C6H22F4N2Sn (P-1)

This crystal was modelled from C6H22Cl4N2Sn (P-1) by replacing Cl by F.

How was it computed?
Structure relaxed by r2SCAN+D3(BJ) in our DFT code. Also run on that structure: the hybrid HSE06+D3(BJ) (VASP).

Computing times, on virtual CPUs of a shared AMD EPYC server
Method | k-points | One run
r2SCAN+D3(BJ) (our DFT code) | 3×3×3 | 51 s on 1 CPU
r2SCAN+D3(BJ) (VASP) | 3×3×3 | not given
r2SCAN (our DFT code) | 3×3×3 | 42 s on 2 CPUs
mBEEF (VASP) | 3×3×3 | not given
DSH (our DFT code) | 2×2×2 | 83 s on 1 CPU
HSE06+D3(BJ) (VASP) | 3×3×3 | not given
One run is the wall time to compute the 35-atom cell from scratch, at fixed geometry with those k-points, plus any analysis of its bands, orbitals and charges, which differs between methods. One run of DSH (our DFT code) leaves out the run for its permittivity. Semilocal runs correct the energies, forces and stresses of HSE06+D3(BJ) (VASP) for a coarse k-mesh, and a single run's time leaves them out.

The cell's proportions changed by 34% as it relaxed. Relaxed with r2SCAN+D3(BJ) (VASP) in place of r2SCAN+D3(BJ) (our DFT code), this cell has proportions that differ by 3%, so its geometry is uncertain. The formation energy's elemental references include diamond-cubic C. The HSE06+D3(BJ) k-mesh is coarse, which can put its gap about 0.05 eV off.

What does the calculation predict?
Property | r2SCAN+D3(BJ) | HSE06+D3(BJ)
Band gap (eV) | 5.54 | 6.54
Formation energy (eV/atom) | −0.597 | n/a
Volume per atom (Å³) | 8.46 | n/a

In r2SCAN+D3(BJ) the gap is direct; the valence edge is mainly F p and C p. In VASP, r2SCAN+D3(BJ) gives a volume per atom of 8.19 Å³. The hybrid DSH in our DFT code disagrees on the band gap, giving 9.26 eV.

What is known of its stability?
At 0 K, rVV10 in our DFT code finds no imaginary vibration at the zone centre.

Where are the atoms?
The crystal is triclinic, P-1 (No. 2), with a = 6.245 Å, b = 6.290 Å, c = 8.591 Å, α = 108.1°, β = 109.0°, γ = 95.3°. Its sites are H 2i (0.435, 0.047, 0.781), 2i (0.321, 0.170, 0.071), 2i (0.152, 0.153, 0.200), 2i (0.145, 0.410, 0.481), 2i (0.219, 0.431, 0.703), 2i (0.389, 0.307, 0.582), 2i (0.761, 0.237, 0.070), 2i (0.449, 0.299, 0.307), 2i (0.313, 0.588, 0.062), 2i (0.069, 0.718, 0.053), 2i (0.625, 0.080, 0.683); C 2i (0.324, 0.157, 0.195), 2i (0.243, 0.738, 0.051), 2i (0.215, 0.326, 0.574); N 2i (0.608, 0.059, 0.795); F 2i (0.166, 0.019, 0.766), 2i (0.741, 0.163, 0.561); Sn 1b (0, 0, 1/2).